Computed properties of ScAl4N5 (Immm)

ScAl4N5 was derived from GaAl4N5 (Immm; itself made from AlN by substitution) by replacing Ga by Sc.

Structure relaxed by r2SCAN in the program VASP. Also run on that structure: the hybrid HSE06 (VASP). Relaxed separately: PBEsol (VASP).

Computing times, on virtual CPUs of a shared Intel Xeon server
Method | k-points | One run
r2SCAN (VASP) | 8×8×8 | 4.4 min on 1 CPU
PBEsol (VASP) | 8×8×8 | 93 s on 1 CPU
MGGAC (VASP) | 8×8×8 | 3.4 min on 1 CPU
LAK (VASP) | 8×8×8 | 3.4 min on 2 CPUs
M11 (VASP) | 5×5×5 | 14 min on 16 CPUs
HSE06 (VASP) | 5×5×5 | 11 min on 16 CPUs
HSE06+BSE (VASP) | 9×9×9 | 94 min on 16 CPUs
One run is the wall time to compute the 10-atom cell from scratch, at fixed geometry with those k-points, plus any analysis of its bands, orbitals and charges, which differs between methods. Semilocal runs correct the energies, forces and stresses of HSE06 (VASP) for a coarse k-mesh, and a single run's time leaves them out. The time of a method with +BSE in its name includes its semilocal bands and screening, but not the run whose gap it borrows.

Optical values are for the mean permittivity over polarisations, from direct transitions, broadened by 0.1 eV or more, and lack excitons, local fields and phonons. They have a k-mesh of their own, which can leave them a few per cent off. For HSE06 they come from the transitions of r2SCAN, all moved by the difference between the direct gaps, which can jump by a few tenths of an eV where that gap changes its k-point or its bands. The onset of absorption is not the band gap. In tests on known crystals, it was typically 23% too low in PBEsol and 8% too low in r2SCAN, but 9% too high with the hybrid HSE06. They have a k-mesh of their own (12×12×12), which can leave them a few per cent off. In tests on transparent crystals, the index at 589 nm was typically 11% too high in PBEsol and 6% too high in r2SCAN, and 3 or 4% off with the hybrid HSE06. The HSE06 k-mesh is coarse, which can put its gap about 0.05 eV off.

The crystal is orthorhombic (Immm). Its primitive cell in fractional coordinates:
a, b, c = 2.912, 4.2, 7.737 Å; α, β, γ = 74.25°, 79.15°, 90°
N 0.1995 0.1995 0.6009
N 0.8005 0.8005 0.3991
N 0.3902 0.3902 0.2196
N 0 0 0
N 0.6098 0.6098 0.7804
Al 0.2025 0.7025 0.595
Al 0.7975 0.2975 0.405
Al 0.3963 0.8963 0.2073
Al 0.6037 0.1037 0.7927
Sc 0 0.5 0

Sc has 6 N at 2.10 to 2.17 Å; Al has 6 N at 1.99 to 2.10 Å.

At 0 K, PBEsol finds no imaginary vibration at the zone centre.

Band gap (eV): r2SCAN gives 2.20, HSE06 gives 3.05, PBEsol gives 1.69
Formation energy (eV/atom): r2SCAN gives −1.563, PBEsol gives −1.466
Volume per atom (Å³): r2SCAN gives 8.93, PBEsol gives 8.94
Onset of strong absorption (10 per μm), in eV: HSE06 gives 4.65, PBEsol gives 3.90
Reflectance at 589 nm (%): r2SCAN gives 17.8, HSE06 gives 16.1, PBEsol gives 21.3
Refractive index at 589 nm: r2SCAN gives 2.46, HSE06 gives 2.34, PBEsol gives 2.72

In r2SCAN the gap is indirect; the valence edge is mainly N p; the conduction edge is mainly Sc d. M11 typically makes a semiconductor's gap 4.2 eV too wide. The hybrid M11 in the program VASP disagrees on the band gap, giving 8.88 eV. Excitons were added by the Bethe-Salpeter equation (HSE06+BSE, in VASP), on r2SCAN bands moved rigidly to the gap of HSE06. In tests, such excitons' binding energies lay 10 to 90% above those of published calculations. The ions are held still. In a polar crystal their screening weakens the real binding, at times severalfold if it is well under 1 eV. The equation's k-mesh and limited bands can put its refractive index 5% off, or 10% near the absorption edge. HSE06's gap is often 1 to 3 eV too narrow in a wide-gap crystal, and about 1 eV in a thin film, which puts the excitons too low by as much, and an index up to 15% too high. In HSE06+BSE, the lowest direct exciton's binding energy is 0.31 eV, the lowest bright exciton's energy is 3.11 eV and the mean refractive index at 589 nm is 2.41. The binding energy counts from the smallest direct gap, and that exciton is bright.

A sample of this composition has been made, with a cell that fits P63mc (Schörmann et al., 2025).